Tetragonal ZrMoGe2Sb2 from first principles

This crystal was built from ZrNbGe2Sb2 (P4mm) by replacing Nb by Mo.

Method
We optimised the atoms and lattice with plane-wave r2SCAN in our DFT code, keeping the symmetry. For comparison we relaxed it with PBEsol (our DFT code).

Computing times, on virtual CPUs of a shared AMD EPYC server
Method | k-points | One run
r2SCAN (our DFT code) | 10×10×4 | 72 s on 1 CPU
PBEsol (our DFT code) | 10×10×4 | 42 s on 1 CPU
rSCAN (GPAW) | 10×10×4 | not given
HSE06 (our DFT code) | 8×8×3 | 1.7 min on 2 CPUs
HISS (our DFT code) | 8×8×3 | 1.7 min on 2 CPUs
PBEsol+DMFT (w2dynamics) | 10×10×4 | not given
One run is the wall time to compute the 6-atom cell from scratch, at fixed geometry with those k-points, plus any analysis of its bands, orbitals and charges, which differs between methods. DMFT's k-points and times are for primitive cells, which can have fewer atoms, and one run covers its bands and all the iterations of its loop.

The plasma energy is the unscreened one, from the bands' slopes on the Fermi surface, which was sampled on a fine grid of its own, and not on the k-mesh. It is not the plasmon's energy, which is shifted by transitions between bands. Among metals that have been measured, Drude fits to optical data mostly come within 10% of such values for simple and noble metals. They are up to about 40% lower for transition metals and their compounds, and lower still for strongly correlated ones. The mean over directions is a root mean square. The resistivity is only the part that phonons cause in a perfect, ordered crystal, by the Boltzmann equation with harmonic phonons and no thermal expansion. In tests, half of 74 compounds measured 1.1 to 2 times r2SCAN's value, or 1.2 to 2.1 times PBEsol's, in part from their defects. A quarter measured more, carbides often several times as much, and a few about a third less than was computed. The mean over directions is the inverse of the mean conductivity, and is near a polycrystal's value.

Properties
Formation energy (eV/atom): r2SCAN gives −0.325, PBEsol gives −0.384
Volume per atom (Å³): r2SCAN gives 19.52, PBEsol gives 19.04
Resistivity from phonons at 300 K (mean over directions), in μΩ cm: PBEsol gives 63.2
Drude plasma energy (mean over directions), in eV: r2SCAN gives 2.15, PBEsol gives 2.17

It has no band gap in r2SCAN. It has none in HSE06 or HISS either. Dynamical mean-field theory (PBEsol+DMFT in w2dynamics; U = 3.2 eV and J = 0.53 eV on Mo d; a static U of 2 eV on Sb p) describes the paramagnet at 600 K. Such results depend on U and J, and some true Mott insulators stay metals. The paramagnet is a Fermi liquid. It has a mass enhancement of 1.1 and no large unscreened d moment.

Stability
At 0 K, r2SCAN finds no imaginary vibration in a supercell of 192 atoms.

Structure
data_ZrMoGe2Sb2
_symmetry_space_group_name_H-M 'P4mm'
_symmetry_Int_Tables_number 99
_cell_length_a 3.751
_cell_length_b 3.751
_cell_length_c 8.327
_cell_angle_alpha 90
_cell_angle_beta 90
_cell_angle_gamma 90
loop_
_atom_site_label
_atom_site_fract_x
_atom_site_fract_y
_atom_site_fract_z
Ge1 0 0.5 0.2562
Zr1 0 0 0.002
Mo1 0.5 0.5 0.494
Sb1 0 0 0.6291
Sb2 0.5 0.5 0.8511